Relaxed structures: In3GaSe3S

In In3GaSe3S, one Ga atom in 4 was replaced by Si or Hg. All runs used one cell of 32 atoms, in which the atoms and the lattice relaxed.

Si substituting for Ga in In3GaSe3S (P3m1), 1 in 4, spin-polarized, relaxed in PBE+D3(BJ) (VASP):
{"group": "P3m1", "cell": {"a": 7.868, "c": 16.402}, "sites": [["Ga", "3d", 0.1609, 0.3218, 0.3324], ["In", "1a", 0, 0, 0.6675], ["In", "1a", 0, 0, 0.8382], ["In", "1c", "2/3", "1/3", 0.1759], ["In", "3d", 0.0001, 0.5, 0.6686], ["In", "3d", 0.1635, 0.3269, 0.1725], ["In", "3d", 0.5001, 0.0001, 0.8388], ["S", "1c", "2/3", "1/3", 0.9092], ["S", "3d", 0.1665, 0.333, 0.909], ["Se", "1a", 0, 0, 0.0866], ["Se", "1a", 0, 0, 0.4061], ["Se", "1c", "2/3", "1/3", 0.5866], ["Se", "3d", 0.1672, 0.3344, 0.5857], ["Se", "3d", 0.501, 0.002, 0.0939], ["Se", "3d", 0.5071, 0.0142, 0.397], ["Si", "1c", "2/3", "1/3", 0.3361]]}

Hg substituting for Ga in In3GaSe3S (P3m1), 1 in 4, spin-polarized, relaxed in PBE+D3(BJ) (VASP):
{"group": "P3m1", "cell": {"a": 7.92, "c": 16.311}, "sites": [["Ga", "3d", 0.1726, 0.3453, 0.3379], ["Hg", "1c", "2/3", "1/3", 0.3215], ["In", "1a", 0, 0, 0.6676], ["In", "1a", 0, 0, 0.839], ["In", "1c", "2/3", "1/3", 0.1578], ["In", "3d", 0.0004, 0.5002, 0.8389], ["In", "3d", 0.1687, 0.3373, 0.1761], ["In", "3d", 0.5001, 0.0003, 0.6676], ["S", "1c", "2/3", "1/3", 0.9081], ["S", "3d", 0.1665, 0.333, 0.9085], ["Se", "1a", 0, 0, 0.0976], ["Se", "1a", 0, 0, 0.3958], ["Se", "1c", "2/3", "1/3", 0.5864], ["Se", "3d", 0.0105, 0.5053, 0.4048], ["Se", "3d", 0.011, 0.5055, 0.0881], ["Se", "3d", 0.1666, 0.3332, 0.5867]]}
